Relaxed structures: Bi2Sb2As3Br3

Sheets with different numbers of (001) layers were taken from layered Bi2Sb2As3Br3, stacked as in the bulk. Indices refer to the conventional cell of the ordered crystal (Cm). Each sheet stands free in vacuum, and its atoms and in-plane lattice relaxed.

A sheet of Bi2Sb2As3Br3 (Cm), 1 layer, unstable to distortion according to a learned potential, relaxed in PBE+D3(BJ) (VASP):
10
Lattice="7.1632 -0.1592 0 -1.034 3.87 0 0 0 21.931" pbc="T T F"
Br 4.712 3.332 6.437
Sb -0.083 2.051 7.205
Br 2.333 0.623 7.754
As 6.579 1.758 9.818
Bi 4.16 3.185 9.803
Sb 2.127 0.568 11.78
As 4.526 3.282 12.538
As 2.341 2.699 13.494
Bi 6.475 1.73 13.752
Br 4.7 1.256 15.736

A sheet of Bi2Sb2As3Br3 (Cm), 2 layers, relaxed in PBE+D3(BJ) (VASP):
20
Lattice="7.6022 -0.0621 0 -1.0441 3.9077 0 0 0 31.1154" pbc="T T F"
Br 4.732 3.358 6.277
Sb -0.522 1.954 7.085
Br 1.866 0.499 7.707
Bi 4.031 3.17 9.593
As 6.432 1.719 9.684
Sb 1.776 0.474 11.653
As 4.295 3.241 12.338
Bi 6.456 1.725 13.272
As 2.078 2.649 13.288
Br 4.749 1.269 15.537
Br 0.785 0.21 15.768
Sb 1.721 2.553 17.128
Bi 5.474 3.556 18.397
Br 3.434 0.917 18.723
As 0.041 2.104 19.236
As 4.67 3.341 21.245
Sb 1.827 0.488 21.49
As 2.634 2.797 22.601
Bi 6.53 1.745 22.667
Br 4.925 1.316 24.791
